Relaxed structures: In3GaN4

In In3GaN4, every In atom was replaced by Al, Sc or Y. Each began in the structure of In3GaN4, and the atoms and the lattice relaxed within its symmetry.

Sc3GaN4 (P-6m2), relaxed in PBE (Quantum ESPRESSO):
{"group": "P-6m2", "cell": {"a": 3.66, "c": 8.968}, "sites": [["Ga", "1a", 0, 0, 0], ["N", "1c", "1/3", "2/3", 0], ["N", "1d", "1/3", "2/3", 0.5], ["N", "2g", 0, 0, 0.2487], ["Sc", "1b", 0, 0, 0.5], ["Sc", "2h", "1/3", "2/3", 0.2451]]}

Y3GaN4 (P3m1), relaxed in PBE (Quantum ESPRESSO):
{"group": "P3m1", "cell": {"a": 3.764, "c": 10.836}, "sites": [["Ga", "1b", "1/3", "2/3", 0.5047], ["N", "1b", "1/3", "2/3", 0.1996], ["N", "1b", "1/3", "2/3", 0.6832], ["N", "1c", "2/3", "1/3", 0.4701], ["N", "1c", "2/3", "1/3", 0.9358], ["Y", "1b", "1/3", "2/3", 0.9878], ["Y", "1c", "2/3", "1/3", 0.2562], ["Y", "1c", "2/3", "1/3", 0.7226]]}

Sc3GaN4 (P3m1), held on the lattice of In3GaN4, relaxed in PBE (Quantum ESPRESSO):
{"group": "P3m1", "cell": {"a": 3.486, "c": 11.351}, "sites": [["Ga", "1b", "1/3", "2/3", 0.5056], ["N", "1b", "1/3", "2/3", 0.1913], ["N", "1b", "1/3", "2/3", 0.6848], ["N", "1c", "2/3", "1/3", 0.4498], ["N", "1c", "2/3", "1/3", 0.9359], ["Sc", "1b", "1/3", "2/3", 0.9974], ["Sc", "1c", "2/3", "1/3", 0.2535], ["Sc", "1c", "2/3", "1/3", 0.7418]]}
